Crystal record: Zn3Pt6CoNi2 (C2/m)

This crystal was built from MgPt2Ni (Cmmm) by replacing 33.3% of the Ni by Co in an ordered pattern, then replacing Mg by Zn.

PBEsol: plane-wave DFT, gave the structure
HSE06: hybrid DFT, relaxed for itself
MACE-MPA-0: machine-learned potential, relaxed for itself

Computing times, on virtual CPUs of a shared AMD EPYC server
Method | k-points | One run
PBEsol | 6×6×5 | 2 min on 1 CPU
r2SCAN | 6×6×5 | 2.2 min on 2 CPUs
HSE06 | 6×6×5 | 2.8 min on 16 CPUs
HSE03 | 6×6×5 | 2.8 min on 16 CPUs
MACE-MPA-0 | n/a | under 1 s on 1 CPU
PBEsol+DMFT (w2dynamics) | 8×8×6 | not given
One run is the wall time to compute the 12-atom cell from scratch, at fixed geometry with those k-points, plus any analysis of its bands, orbitals and charges, which differs between methods. DMFT's k-points and times are for primitive cells, which can have fewer atoms, and one run covers its bands and all the iterations of its loop.

HSE06 tends to make a metal's bands too wide and its moments too large, so a GGA is often nearer to measurement. Bulk Zn3Pt6CoNi2 was computed with parallel spins. At its relaxed geometry under PBEsol, the lower of two antiparallel starts ends within 15 meV per magnetic atom, so the true order is left open.

The crystal is monoclinic (C2/m). Its primitive cell in fractional coordinates:
a, b, c = 5.26, 5.26, 6.158 Å; α, β, γ = 103.64°, 103.64°, 84.39°
Zn 0.0004 0.0004 0.0014
Zn 0.3329 0.3329 0.3319
Zn 0.6667 0.6667 0.6667
Co 0.1667 0.1667 0.6667
Ni 0.4934 0.4934 0.994
Ni 0.8399 0.8399 0.3393
Pt 0.9969 0.5016 0.0006
Pt 0.3364 0.8318 0.3328
Pt 0.6667 0.1667 0.6667
Pt 0.5016 0.9969 0.0006
Pt 0.8318 0.3364 0.3328
Pt 0.1667 0.6667 0.6667

Property | Method and value
Formation energy (eV/atom) | PBEsol gives −0.310, MACE-MPA-0 gives −0.308
Spin moment per atom (μB) | PBEsol gives 0.32, HSE06 gives 0.46
Volume per atom (Å³) | PBEsol gives 13.39, MACE-MPA-0 gives 13.97
Bulk modulus (GPa) | PBEsol gives 222, MACE-MPA-0 gives 197

It has no band gap in PBEsol, and the states at the Fermi level are mainly Pt d, Co d and Ni d. It has none in HSE06 or HSE03 either. With 8×8×7 k-points in place of 6×6×5, PBEsol gives a spin moment per atom of 0.28 μB. Dynamical mean-field theory (PBEsol+DMFT in w2dynamics; U = 7.3 eV and J = 0.88 eV on Co d; U = 8.5 eV and J = 0.93 eV on Ni d) describes the paramagnet at 600 K. Such results depend on U and J. The paramagnet is a metal whose quasiparticles are damped, so its mass enhancement is rough. It has a mass enhancement of 3.1 and unscreened d moments of up to 1.6 μB.

At 0 K, PBEsol finds no imaginary vibration at the zone centre.